Computed properties of ZrNiZnSi2 (I-4m2)

ZrNiZnSi2 was modelled from ZrNiCuSi2 (I-4m2) by replacing Cu by Zn.

Method
Our DFT code relaxed the cell in r2SCAN, with our DFT code's soft PAW datasets, plane waves to 500 eV, Gaussian smearing of 0.1 eV. A copy was also relaxed with the hybrid HSE06 (our DFT code) and PBEsol (our DFT code).

Computing times, on virtual CPUs of a shared AMD EPYC server
Method | k-points | One run
r2SCAN (our DFT code) | 10×10×10 | 48 s on 1 CPU
PBEsol (our DFT code) | 10×10×10 | 26 s on 1 CPU
TM (VASP) | 10×10×10 | not given
r2SCAN+rVV10 (our DFT code) | 10×10×10 | 24 s on 1 CPU
HSE06 (our DFT code) | 8×8×8 | 38 s on 4 CPUs
RPA@r2SCAN (VASP) | n/a | not given
PBEsol+DMFT (w2dynamics) | 14×14×14 | not given
One run is the wall time to compute the 5-atom cell from scratch, at fixed geometry with those k-points, plus any analysis of its bands, orbitals and charges, which differs between methods. The RPA's time for a cell covers about twenty starts of its program, on the primitive cell and several k-meshes, which count as one run. DMFT's k-points and times are for primitive cells, which can have fewer atoms, and one run covers its bands and all the iterations of its loop.

The properties listed below are for a state with no moment on Ni. HSE06 tends to make a metal's bands too wide and its moments too large, so a GGA is often nearer to measurement. The density of states is a broadened average over interpolated bands, and can be 20% or more from the value at the Fermi level itself.

Properties
Formation energy (eV/atom): r2SCAN gives −0.562, HSE06 gives −0.578, PBEsol gives −0.610
Volume per atom (Å³): r2SCAN gives 14.33, HSE06 gives 14.35, PBEsol gives 14.13
Bulk modulus (GPa): r2SCAN gives 155, HSE06 gives 154, PBEsol gives 158
Density of states at E_F (states/eV per atom): r2SCAN gives 0.26, HSE06 gives 0.20, PBEsol gives 0.26
Shear modulus (GPa): r2SCAN gives 75, HSE06 gives 74, PBEsol gives 73
Debye temperature from elasticity (K): r2SCAN gives 471, HSE06 gives 469, PBEsol gives 466

It has no band gap in r2SCAN. It has none in HSE06 either. The machine-learned potential SevenNet-0 disagrees on the shear modulus, giving 44 GPa. Dynamical mean-field theory (PBEsol+DMFT in w2dynamics; U = 8.5 eV and J = 0.93 eV on Ni d) describes the paramagnet at 600 K. Such results depend on U and J. The paramagnet is a Fermi liquid. It has a mass enhancement of 1.0 and no large unscreened d moment.

Stability
At 0 K, PBEsol finds no imaginary vibration at the zone centre. The RPA's numerical error is about 5 meV per atom in a crystal with a clear gap and 15 in one without, or at times three times that, so it doesn't resolve smaller differences. Its formation energies count from magnetic elements whose own energies can be 0.1 to 0.2 eV per atom off. In RPA@r2SCAN (VASP), at the r2SCAN geometry, this crystal's formation energy from the elements is −0.485 eV/atom.

Structure
{"space_group": "I-4m2 (No. 119)", "abc_angstrom": [3.732, 3.732, 10.289], "angles": [90, 90, 90], "sites": [["Si", "4e", 0, 0, 0.389], ["Ni", "2d", 0.5, 0, 0.25], ["Zn", "2c", 0, 0.5, 0.25], ["Zr", "2a", 0, 0, 0]]}